Crystal record: TlGaSb2 (P-4m2)

This crystal was modelled from InAuSb2 (P-4m2; itself made from InAlSb2 by substitution) by replacing Au by Al, then replacing In by Tl, then replacing Al by Ga.

Method
Structure relaxed by PBEsol in the program VASP. Relaxed separately: the machine-learned potential SevenNet-l3i5 and r2SCAN (VASP).

Computing times, on virtual CPUs of a shared server
Method | k-points | One run
PBEsol (VASP) | 8×8×5 | not given
r2SCAN (VASP) | 8×8×5 | not given
HSE06 (PySCF) | 4×4×3 | 64 min on 1 CPU
SevenNet-l3i5 | n/a | under 1 s on 1 CPU
One run is the wall time to compute the 4-atom cell from scratch, at fixed geometry with those k-points, plus any analysis of its bands, orbitals and charges, which differs between methods.

Structure
The crystal is tetragonal (P-4m2). Its primitive cell in JSON:
{"lattice_angstrom": [[4.4932, 0.0, 0.0], [0.0, 4.4932, 0.0], [0.0, 0.0, 6.4259]], "species": ["Tl", "Sb", "Sb", "Ga"], "fractional": [[0.5, 0.5, 0.5], [0.0, 0.5, 0.228], [0.5, 0.0, 0.772], [0.0, 0.0, 0.0]]}

Tl has 4 Sb at 2.85 Å; Ga has 4 Sb at 2.68 Å.

Properties
Property | Method and value
Formation energy (eV/atom) | PBEsol gives 0.046, SevenNet-l3i5 gives −0.022, r2SCAN gives −0.048
Volume per atom (Å³) | PBEsol gives 32.43, SevenNet-l3i5 gives 34.44, r2SCAN gives 32.91
Bulk modulus (GPa) | PBEsol gives 43, SevenNet-l3i5 gives 36, r2SCAN gives 43
Shear modulus (GPa) | PBEsol gives 20, SevenNet-l3i5 gives 11, r2SCAN gives 22
Debye temperature from elasticity (K) | PBEsol gives 181, SevenNet-l3i5 gives 134, r2SCAN gives 190
Highest TO phonon at Γ (cm⁻¹) | PBEsol gives 195, SevenNet-l3i5 gives 179, r2SCAN gives 208

It has no band gap in PBEsol.

Stability
At 0 K, PBEsol finds no imaginary vibration at the zone centre, though SevenNet-l3i5 finds a vibration that is very soft or unstable. In PBEsol it is unstable against its elements.